Relaxed structures: TaV2MoO6

A uniaxial stress strained TaV2MoO6 along [0001]. Positive strain is tensile. The atoms and the rest of the lattice relaxed, so that the only stress is the imposed one.

TaV2MoO6 (R3), -1% uniaxial strain along [0001], spin-polarized, relaxed in PBE (VASP):
{"group": "R3", "cell": {"a": 4.918, "c": 15.19}, "sites": [["Mo", "3a", 0, 0, 0.1608], ["O", "9b", 0.0055, 0.6717, 0.2542], ["O", "9b", 0.0167, 0.3381, 0.4126], ["Ta", "3a", 0, 0, 0.8407], ["V", "3a", 0, 0, 0.3371], ["V", "3a", 0, 0, 0.661]]}

TaV2MoO6 (R3), -0.5% uniaxial strain along [0001], spin-polarized, relaxed in PBE (VASP):
{"group": "R3", "cell": {"a": 4.907, "c": 15.267}, "sites": [["Mo", "3a", 0, 0, 0.1609], ["O", "9b", 0.0055, 0.672, 0.2542], ["O", "9b", 0.0166, 0.3383, 0.4125], ["Ta", "3a", 0, 0, 0.8406], ["V", "3a", 0, 0, 0.337], ["V", "3a", 0, 0, 0.6612]]}

TaV2MoO6 (R3), +0.5% uniaxial strain along [0001], spin-polarized, relaxed in PBE (VASP):
{"group": "R3", "cell": {"a": 4.885, "c": 15.42}, "sites": [["Mo", "3a", 0, 0, 0.161], ["O", "9b", 0.0006, 0.6611, 0.921], ["O", "9b", 0.0163, 0.3386, 0.4124], ["Ta", "3a", 0, 0, 0.8404], ["V", "3a", 0, 0, 0.337], ["V", "3a", 0, 0, 0.6615]]}

TaV2MoO6 (R3), +1% uniaxial strain along [0001], spin-polarized, relaxed in PBE (VASP):
{"group": "R3", "cell": {"a": 4.875, "c": 15.497}, "sites": [["Mo", "3a", 0, 0, 0.1611], ["O", "9b", 0.001, 0.6611, 0.9211], ["O", "9b", 0.0162, 0.3388, 0.4123], ["Ta", "3a", 0, 0, 0.8403], ["V", "3a", 0, 0, 0.337], ["V", "3a", 0, 0, 0.6616]]}

TaV2MoO6 (R3), +1% uniaxial strain along [0001], other dimensions held, spin-polarized, relaxed in PBE (VASP):
{"group": "R3", "cell": {"a": 4.896, "c": 15.497}, "sites": [["Mo", "3a", 0, 0, 0.839], ["O", "9b", 0.0061, 0.3505, 0.9209], ["O", "9b", 0.0067, 0.6721, 0.4124], ["Ta", "3a", 0, 0, 0.1596], ["V", "3a", 0, 0, 0.3386], ["V", "3a", 0, 0, 0.663]]}
